Cubic ZrRuSe from first principles

This crystal was derived from ZrRuTe (F-43m) by replacing Te by Se.

Method
We optimised the atoms and lattice with plane-wave r2SCAN in our DFT code, keeping the symmetry. We then ran RPA@r2SCAN (VASP) on the result. For comparison we relaxed it with the hybrid HSE06 (VASP) and PBEsol (our DFT code).

Computing times, on virtual CPUs of a shared AMD EPYC server
Method | k-points | One run
r2SCAN (our DFT code) | 10×10×10 | 18 s on 1 CPU
r2SCAN (VASP) | 10×10×10 | not given
PBEsol (our DFT code) | 10×10×10 | 10 s on 1 CPU
SCAN+rVV10 (VASP) | 10×10×10 | not given
SCAN (GPAW) | 10×10×10 | not given
HSE06 (VASP) | 10×10×10 | not given
RPA@r2SCAN (VASP) | n/a | not given
One run is the wall time to compute the 3-atom cell from scratch, at fixed geometry with those k-points, plus any analysis of its bands, orbitals and charges, which differs between methods. HSE06 (VASP) takes its exact exchange from every second k-point along each axis. The RPA's time for a cell covers about twenty starts of its program, on the primitive cell and several k-meshes, which count as one run.

The RPA's numerical error is about 5 meV per atom in a crystal with a clear gap and 15 in one without, or at times three times that, so it doesn't resolve smaller differences. The density of states is a broadened average over interpolated bands, and can be 20% or more from the value at the Fermi level itself.

Structure
The crystal is cubic (F-43m). Its primitive cell in extended XYZ format, in Å:
3
Lattice="0 3.0395 3.0395 3.0395 0 3.0395 3.0395 3.0395 0" pbc="T T T"
Zr 0 0 0
Ru 4.559 4.559 4.559
Se 3.04 3.04 3.04

Stability
At 0 K, r2SCAN finds no imaginary vibration at the zone centre.

Properties
Property | Method and value
Band gap (eV) | r2SCAN gives 0.08, HSE06 gives 0.59, PBEsol gives 0.00
Formation energy (eV/atom) | r2SCAN gives −0.774, HSE06 gives −0.881, PBEsol gives −0.679, RPA@r2SCAN gives −0.699
Volume per atom (Å³) | r2SCAN gives 18.72, HSE06 gives 18.39, PBEsol gives 18.32
Bulk modulus (GPa) | PBEsol gives 159
Density of states at E_F (states/eV per atom) | PBEsol gives 0.13
Shear modulus (GPa) | PBEsol gives 55
Debye temperature from elasticity (K) | PBEsol gives 329
Highest phonon at Γ (cm⁻¹) | r2SCAN gives 216, PBEsol gives 220

The machine-learned potential PET-OMat-S disagrees on the shear modulus, giving 76 GPa.